Relaxed structures: SrTiO3

A uniaxial stress strained SrTiO3 along [100]. Positive strain is tensile. The atoms and the rest of the lattice relaxed, so that the only stress is the imposed one.

SrTiO3 (Imma), relaxed in PBEsol (GPAW):
{"group": "Imma", "cell": {"a": 5.507, "b": 7.779, "c": 5.523}, "sites": [["O", "4e", 0, 0.25, 0.4672], ["O", "8g", 0.25, 0.0167, 0.75], ["Sr", "4e", 0, 0.25, 0.9992], ["Ti", "4b", 0, 0, 0.5]]}

SrTiO3 (Imma), -0.5% uniaxial strain along [100], relaxed in PBEsol (GPAW):
{"group": "Imma", "cell": {"a": 5.48, "b": 7.787, "c": 5.531}, "sites": [["O", "4e", 0, 0.25, 0.5334], ["O", "8g", 0.25, 0.017, 0.25], ["Sr", "4e", 0, 0.25, 0.0006], ["Ti", "4b", 0, 0, 0.5]]}

SrTiO3 (Imma), -1% uniaxial strain along [100], relaxed in PBEsol (GPAW):
{"group": "Imma", "cell": {"a": 5.453, "b": 7.794, "c": 5.538}, "sites": [["O", "4e", 0, 0.25, 0.5343], ["O", "8g", 0.25, 0.0174, 0.25], ["Sr", "4e", 0, 0.25, 0.0005], ["Ti", "4b", 0, 0, 0.5]]}

SrTiO3 (Imma), -1.5% uniaxial strain along [100], relaxed in PBEsol (GPAW):
{"group": "Imma", "cell": {"a": 5.425, "b": 7.802, "c": 5.546}, "sites": [["O", "4e", 0, 0.25, 0.5351], ["O", "8g", 0.25, 0.0178, 0.25], ["Sr", "4e", 0, 0.25, 0.0003], ["Ti", "4b", 0, 0, 0.5]]}

SrTiO3 (Imma), -1.5% uniaxial strain along [100], other dimensions held, relaxed in PBEsol (GPAW):
{"group": "Imma", "cell": {"a": 5.425, "b": 7.78, "c": 5.523}, "sites": [["O", "4e", 0, 0.25, 0.5355], ["O", "8g", 0.25, 0.0181, 0.25], ["Sr", "4e", 0, 0.25, 0.0006], ["Ti", "4b", 0, 0, 0.5]]}
